Relaxed structures: Hf2ZrTiO8

In Hf2ZrTiO8, every Zr atom was replaced by V, Ge or Ru. Each began in the structure of Hf2ZrTiO8, and the atoms and the lattice relaxed within its symmetry.

Hf2GeTiO8 (C222), relaxed in PBEsol:
{"group": "C222", "cell": {"a": 5.445, "b": 10.078, "c": 5.444}, "sites": [["Ge", "2a", 0, 0, 0], ["Hf", "4k", 0.25, 0.25, 0.25], ["O", "4g", 0, 0.1882, 0], ["O", "4h", 0, 0.3064, 0.5], ["O", "8l", 0.2483, 0.0363, 0.2471], ["Ti", "2c", 0, 0.5, 0.5]]}

Hf2GeTiO8 (C222), held on the lattice of Hf2ZrTiO8, relaxed in PBEsol:
{"group": "C222", "cell": {"a": 5.557, "b": 10.347, "c": 5.566}, "sites": [["Ge", "2a", 0, 0, 0], ["Hf", "4k", 0.25, 0.25, 0.2507], ["O", "4g", 0, 0.1868, 0], ["O", "4h", 0, 0.3079, 0.5], ["O", "8l", 0.2493, 0.0404, 0.2481], ["Ti", "2c", 0, 0.5, 0.5]]}
